Computed properties of Ti4As5 (I4/m)

Ti4As5 was built from Ti4N5 (I4/m) by replacing N by As.

Structure relaxed by r2SCAN in our DFT code. Relaxed separately: the hybrid HSE06 (our DFT code), PBEsol (our DFT code) and the machine-learned potential PET-OMat-S.

Computing times, on virtual CPUs of a shared AMD EPYC server
Method | k-points | One run
r2SCAN (our DFT code) | 8×8×8 | 72 s on 1 CPU
PBEsol (our DFT code) | 8×8×8 | 54 s on 1 CPU
MS-B86bl (VASP) | 8×8×8 | not given
r2SCAN+SOC (our DFT code) | 8×8×8 | 96 s on 2 CPUs
HSE06 (our DFT code) | 8×8×8 | 38 s on 16 CPUs
PET-OMat-S | n/a | under 1 s on 1 CPU
PBEsol+DMFT (w2dynamics) | 8×8×8 | not given
One run is the wall time to compute the 9-atom cell from scratch, at fixed geometry with those k-points, plus any analysis of its bands, orbitals and charges, which differs between methods. DMFT's k-points and times are for primitive cells, which can have fewer atoms, and one run covers its bands and all the iterations of its loop.

HSE06 tends to make a metal's bands too wide and its moments too large, so a GGA is often nearer to measurement. The density of states is a broadened average over interpolated bands, and can be 20% or more from the value at the Fermi level itself.

Property | Method and value
Formation energy (eV/atom) | r2SCAN gives −0.874, HSE06 gives −0.855, PBEsol gives −0.777, PET-OMat-S gives −0.748
Volume per atom (Å³) | r2SCAN gives 18.61, HSE06 gives 18.22, PBEsol gives 17.83, PET-OMat-S gives 18.54
Bulk modulus (GPa) | PBEsol gives 99, PET-OMat-S gives 90
Density of states at E_F (states/eV per atom) | r2SCAN gives 0.38, HSE06 gives 0.29, PBEsol gives 0.44
Shear modulus (GPa) | PBEsol gives 54, PET-OMat-S gives 49
Debye temperature from elasticity (K) | PBEsol gives 387, PET-OMat-S gives 369
Highest phonon at Γ (cm⁻¹) | r2SCAN gives 272, HSE06 gives 285, PBEsol gives 292, PET-OMat-S gives 280

It has no band gap in r2SCAN, and the states at the Fermi level are mainly Ti d and As p. It has none in HSE06 either. Dynamical mean-field theory (PBEsol+DMFT in w2dynamics; U = 3.7 eV and J = 0.57 eV on Ti d; a static U of 2 eV on As p) describes the paramagnet at 600 K. Such results depend on U and J, and some true Mott insulators stay metals. The paramagnet is a Fermi liquid. It has a mass enhancement of 1.1 and no large unscreened d moment.

At 0 K, r2SCAN finds no imaginary vibration at the zone centre.

The crystal is tetragonal, I4/m (No. 87), with a = 8.072 Å, c = 5.142 Å. Its sites are As 2a (0, 0, 0), 8h (0.404, 0.209, 0); Ti 8h (0.099, 0.299, 0).